Relaxed structures: CaCuSb2

In CaCuSb2, every Ca atom was replaced by Mg or Sr. Each began in the structure of CaCuSb2, and the atoms and the lattice relaxed within its symmetry.

CaCuSb2 (P4/nmm), relaxed in OFR2 (VASP):
{"group": "P4/nmm", "origin": 2, "cell": {"a": 4.33, "c": 9.918}, "sites": [["Ca", "2c", 0.25, 0.25, 0.7557], ["Cu", "2a", 0.25, 0.75, 0], ["Sb", "2b", 0.25, 0.75, 0.5], ["Sb", "2c", 0.25, 0.25, 0.1464]]}

MgCuSb2 (P4/nmm), unstable to distortion according to a learned potential, relaxed in PBEsol (GPAW):
{"group": "P4/nmm", "origin": 2, "cell": {"a": 4.242, "c": 9.349}, "sites": [["Cu", "2a", 0.25, 0.75, 0], ["Mg", "2c", 0.25, 0.25, 0.779], ["Sb", "2b", 0.25, 0.75, 0.5], ["Sb", "2c", 0.25, 0.25, 0.1716]]}

MgCuSb2 (P4/nmm), unstable to distortion according to a learned potential, relaxed in OFR2 (VASP):
{"group": "P4/nmm", "origin": 2, "cell": {"a": 4.23, "c": 9.491}, "sites": [["Cu", "2a", 0.25, 0.75, 0], ["Mg", "2c", 0.25, 0.25, 0.7758], ["Sb", "2b", 0.25, 0.75, 0.5], ["Sb", "2c", 0.25, 0.25, 0.1679]]}

SrCuSb2 (P4/nmm), relaxed in PBEsol (GPAW):
{"group": "P4/nmm", "origin": 2, "cell": {"a": 4.393, "c": 10.444}, "sites": [["Cu", "2a", 0.25, 0.75, 0], ["Sb", "2b", 0.25, 0.75, 0.5], ["Sb", "2c", 0.25, 0.25, 0.1342], ["Sr", "2c", 0.25, 0.25, 0.7553]]}

SrCuSb2 (P4/nmm), relaxed in OFR2 (VASP):
{"group": "P4/nmm", "origin": 2, "cell": {"a": 4.392, "c": 10.625}, "sites": [["Cu", "2a", 0.25, 0.75, 0], ["Sb", "2b", 0.25, 0.75, 0.5], ["Sb", "2c", 0.25, 0.25, 0.1316], ["Sr", "2c", 0.25, 0.25, 0.7528]]}

SrCuSb2 (P4/nmm), held on the lattice of CaCuSb2, relaxed in r2SCAN (VASP):
{"group": "P4/nmm", "origin": 2, "cell": {"a": 4.36, "c": 10.132}, "sites": [["Cu", "2a", 0.25, 0.75, 0], ["Sb", "2b", 0.25, 0.75, 0.5], ["Sb", "2c", 0.25, 0.25, 0.1376], ["Sr", "2c", 0.25, 0.25, 0.7547]]}

SrCuSb2 (P4/nmm), held on the lattice of CaCuSb2, relaxed in PBEsol (GPAW):
{"group": "P4/nmm", "origin": 2, "cell": {"a": 4.331, "c": 9.761}, "sites": [["Cu", "2a", 0.25, 0.75, 0], ["Sb", "2b", 0.25, 0.75, 0.5], ["Sb", "2c", 0.25, 0.25, 0.1445], ["Sr", "2c", 0.25, 0.25, 0.7569]]}

SrCuSb2 (P4/nmm), held on the lattice of CaCuSb2, relaxed in OFR2 (VASP):
{"group": "P4/nmm", "origin": 2, "cell": {"a": 4.33, "c": 9.919}, "sites": [["Cu", "2a", 0.25, 0.75, 0], ["Sb", "2b", 0.25, 0.75, 0.5], ["Sb", "2c", 0.25, 0.25, 0.141], ["Sr", "2c", 0.25, 0.25, 0.755]]}
